Relaxed structures: ZnSe

In ZnSe, one Zn atom in 16 was replaced by P, Mn or Pt. All runs used one cell of 32 atoms, in which the atoms and the lattice relaxed.

P substituting for Zn in ZnSe (F-43m), 1 in 16, spin-polarized, relaxed in r2SCAN:
{"group": "I-43m", "cell": {"a": 11.392}, "sites": [["P", "2a", 0, 0, 0], ["Se", "8c", 0.1326, 0.1326, 0.1326], ["Se", "24g", 0.1239, 0.1239, 0.6255], ["Zn", "6b", 0, 0, 0.5], ["Zn", "24g", 0.0004, 0.2524, 0.7476]]}

P substituting for Zn in ZnSe (F-43m), 1 in 16, spin-polarized, relaxed in PBEsol:
{"group": "I-43m", "cell": {"a": 11.326}, "sites": [["P", "2a", 0, 0, 0], ["Se", "8c", 0.1315, 0.1315, 0.1315], ["Se", "24g", 0.1241, 0.1241, 0.6254], ["Zn", "6b", 0, 0, 0.5], ["Zn", "24g", 0.0008, 0.2523, 0.7477]]}

P substituting for Zn in ZnSe (F-43m), 1 in 16, spin-polarized, relaxed in r2SCAN+rVV10:
{"group": "I-43m", "cell": {"a": 11.339}, "sites": [["P", "2a", 0, 0, 0], ["Se", "8c", 0.1327, 0.1327, 0.1327], ["Se", "24g", 0.1239, 0.1239, 0.6255], ["Zn", "6b", 0, 0, 0.5], ["Zn", "24g", 0.0005, 0.2525, 0.7475]]}

Mn substituting for Zn in ZnSe (F-43m), 1 in 16, spin-polarized, relaxed in r2SCAN:
{"group": "I-43m", "cell": {"a": 11.357}, "sites": [["Mn", "2a", 0, 0, 0], ["Se", "8c", 0.1281, 0.1281, 0.1281], ["Se", "24g", 0.1244, 0.1244, 0.6253], ["Zn", "6b", 0, 0, 0.5], ["Zn", "24g", 0.0003, 0.2512, 0.2512]]}

Mn substituting for Zn in ZnSe (F-43m), 1 in 16, spin-polarized, relaxed in PBEsol:
{"group": "I-43m", "cell": {"a": 11.283}, "sites": [["Mn", "2a", 0, 0, 0], ["Se", "8c", 0.1268, 0.1268, 0.1268], ["Se", "24g", 0.1246, 0.1246, 0.6253], ["Zn", "6b", 0, 0, 0.5], ["Zn", "24g", 0.0003, 0.2508, 0.2508]]}

Mn substituting for Zn in ZnSe (F-43m), 1 in 16, spin-polarized, relaxed in r2SCAN+rVV10:
{"group": "I-43m", "cell": {"a": 11.305}, "sites": [["Mn", "2a", 0, 0, 0], ["Se", "8c", 0.1281, 0.1281, 0.1281], ["Se", "24g", 0.1244, 0.1244, 0.6253], ["Zn", "6b", 0, 0, 0.5], ["Zn", "24g", 0.0002, 0.2512, 0.2512]]}

Mn substituting for Zn in ZnSe (F-43m), 1 in 16, spin-polarized, relaxed in HSE06:
{"group": "I-43m", "cell": {"a": 11.43}, "sites": [["Mn", "2a", 0, 0, 0], ["Se", "8c", 0.1284, 0.1284, 0.1284], ["Se", "24g", 0.1244, 0.1244, 0.6253], ["Zn", "6b", 0, 0, 0.5], ["Zn", "24g", 0.0003, 0.2512, 0.2512]]}

Pt substituting for Zn in ZnSe (F-43m), 1 in 16, spin-polarized, relaxed in r2SCAN:
{"group": "I-43m", "cell": {"a": 11.342}, "sites": [["Pt", "2a", 0, 0, 0], ["Se", "8c", 0.1269, 0.1269, 0.1269], ["Se", "24g", 0.1246, 0.1246, 0.6254], ["Zn", "6b", 0, 0, 0.5], ["Zn", "24g", 0.0002, 0.2505, 0.2505]]}

Pt substituting for Zn in ZnSe (F-43m), 1 in 16, spin-polarized, relaxed in PBEsol:
{"group": "I-43m", "cell": {"a": 11.276}, "sites": [["Pt", "2a", 0, 0, 0], ["Se", "8c", 0.1263, 0.1263, 0.1263], ["Se", "24g", 0.1246, 0.1246, 0.6256], ["Zn", "6b", 0, 0, 0.5], ["Zn", "24g", 0.0005, 0.2504, 0.2504]]}

Pt substituting for Zn in ZnSe (F-43m), 1 in 16, spin-polarized, relaxed in r2SCAN+rVV10:
{"group": "I-43m", "cell": {"a": 11.29}, "sites": [["Pt", "2a", 0, 0, 0], ["Se", "8c", 0.127, 0.127, 0.127], ["Se", "24g", 0.1246, 0.1246, 0.6255], ["Zn", "6b", 0, 0, 0.5], ["Zn", "24g", 0.0002, 0.2505, 0.2505]]}
